Relaxed structures: Hf2Zr2Al3

One point defect at a time was put into Hf2Zr2Al3: Al vacancy; Zr vacancy; Hf vacancy. The perfect cell has 28 atoms. Its lattice was held, and the atoms relaxed.

Hf2Zr2Al3 (Cmmm), relaxed in r2SCAN:
{"group": "Cmmm", "cell": {"a": 5.383, "b": 9.324, "c": 5.421}, "sites": [["Al", "2c", 0, 0.5, 0.5], ["Al", "4f", 0.25, 0.25, 0.5], ["Hf", "4k", 0, 0, 0.2419], ["Zr", "4i", 0, 0.3329, 0]]}

Hf2Zr2Al3 (Cmmm), relaxed in PBEsol:
{"group": "Cmmm", "cell": {"a": 5.346, "b": 9.26, "c": 5.373}, "sites": [["Al", "2c", 0, 0.5, 0.5], ["Al", "4f", 0.25, 0.25, 0.5], ["Hf", "4k", 0, 0, 0.2422], ["Zr", "4i", 0, 0.333, 0]]}

A neutral Al vacancy in Hf2Zr2Al3 (Cmmm), 28-atom cell, relaxed in r2SCAN:
{"group": "C2/m", "cell": {"a": 10.766, "b": 10.841, "c": 10.766, "beta": 120.0}, "sites": [["Al", "2a", 0, 0, 0], ["Al", "2b", 0, 0.5, 0], ["Al", "2d", 0, 0.5, 0.5], ["Al", "4i", 0.0019, 0.5, 0.7495], ["Al", "4i", 0.0032, 0, 0.7451], ["Al", "4i", 0.2454, 0, 0.5024], ["Al", "4i", 0.2492, 0, 0.001], ["Hf", "8j", 0.2438, 0.3707, 0.2453], ["Hf", "8j", 0.2479, 0.1283, 0.2508], ["Zr", "8j", 0.0835, 0.2497, 0.9158], ["Zr", "8j", 0.0852, 0.2521, 0.4159]]}

A neutral Al vacancy in Hf2Zr2Al3 (Cmmm), 28-atom cell, relaxed in PBEsol:
{"group": "C2/m", "cell": {"a": 10.692, "b": 10.746, "c": 10.692, "beta": 120.0}, "sites": [["Al", "2a", 0, 0, 0], ["Al", "2b", 0, 0.5, 0], ["Al", "2d", 0, 0.5, 0.5], ["Al", "4i", 0.24, 0, 0.7439], ["Al", "4i", 0.2412, 0, 0.4971], ["Al", "4i", 0.2476, 0.5, 0.7494], ["Al", "4i", 0.2485, 0.5, 0.9993], ["Hf", "8j", 0.0017, 0.1294, 0.2458], ["Hf", "8j", 0.0033, 0.3723, 0.2509], ["Zr", "8j", 0.1679, 0.2503, 0.0843], ["Zr", "8j", 0.1686, 0.2519, 0.5837]]}

A neutral Zr vacancy in Hf2Zr2Al3 (Cmmm), 28-atom cell, relaxed in r2SCAN:
{"group": "Fmm2", "cell": {"a": 10.766, "b": 10.841, "c": 18.648}, "sites": [["Al", "8b", 0.25, 0.25, 0.0003], ["Al", "8c", 0, 0.2467, 0.75], ["Al", "16e", 0.1246, 0.2493, 0.3748], ["Al", "16e", 0.126, 0.2445, 0.625], ["Hf", "8c", 0, 0.1203, 0.5], ["Hf", "8c", 0, 0.1236, 0.9971], ["Hf", "16e", 0.2461, 0.123, 0.7514], ["Zr", "4a", 0, 0, 0.329], ["Zr", "4a", 0, 0, 0.6668], ["Zr", "4a", 0, 0, 0.8338], ["Zr", "8d", 0.2417, 0, 0.0854], ["Zr", "8d", 0.2487, 0, 0.4167]]}

A neutral Zr vacancy in Hf2Zr2Al3 (Cmmm), 28-atom cell, relaxed in PBEsol:
{"group": "Fmm2", "cell": {"a": 10.692, "b": 10.746, "c": 18.52}, "sites": [["Al", "8b", 0.25, 0.25, 0.0003], ["Al", "8c", 0, 0.248, 0.25], ["Al", "16e", 0.1248, 0.2496, 0.8748], ["Al", "16e", 0.1259, 0.2459, 0.1249], ["Hf", "8c", 0, 0.1206, 0.0001], ["Hf", "8c", 0, 0.1233, 0.4974], ["Hf", "16e", 0.2463, 0.123, 0.2512], ["Zr", "4a", 0, 0, 0.1666], ["Zr", "4a", 0, 0, 0.3339], ["Zr", "4a", 0, 0, 0.8303], ["Zr", "8d", 0.2432, 0, 0.585], ["Zr", "8d", 0.2484, 0, 0.9166]]}

A neutral Hf vacancy in Hf2Zr2Al3 (Cmmm), 28-atom cell, relaxed in r2SCAN:
{"group": "Fmm2", "cell": {"a": 10.766, "b": 18.648, "c": 10.841}, "sites": [["Al", "8c", 0, 0.2491, 0.2495], ["Al", "8d", 0.242, 0, 0.2487], ["Al", "16e", 0.1225, 0.1234, 0.2474], ["Al", "16e", 0.1274, 0.1261, 0.7523], ["Hf", "4a", 0, 0, 0.085], ["Hf", "4a", 0, 0, 0.3816], ["Hf", "4a", 0, 0, 0.6545], ["Hf", "8b", 0.25, 0.25, 0.1207], ["Hf", "8b", 0.25, 0.25, 0.3777], ["Zr", "8c", 0, 0.1654, 0.502], ["Zr", "8c", 0, 0.1687, 0.9983], ["Zr", "16e", 0.2439, 0.083, 0.5019]]}

A neutral Hf vacancy in Hf2Zr2Al3 (Cmmm), 28-atom cell, relaxed in PBEsol:
{"group": "Fmm2", "cell": {"a": 10.692, "b": 18.52, "c": 10.746}, "sites": [["Al", "8c", 0, 0.2492, 0.7502], ["Al", "8d", 0.2428, 0, 0.7511], ["Al", "16e", 0.1227, 0.1234, 0.7525], ["Al", "16e", 0.1271, 0.1259, 0.2475], ["Hf", "4a", 0, 0, 0.3461], ["Hf", "4a", 0, 0, 0.6186], ["Hf", "4a", 0, 0, 0.9173], ["Hf", "8b", 0.25, 0.25, 0.1225], ["Hf", "8b", 0.25, 0.25, 0.379], ["Zr", "8c", 0, 0.1654, 0.4981], ["Zr", "8c", 0, 0.1686, 0.0012], ["Zr", "16e", 0.244, 0.083, 0.4981]]}
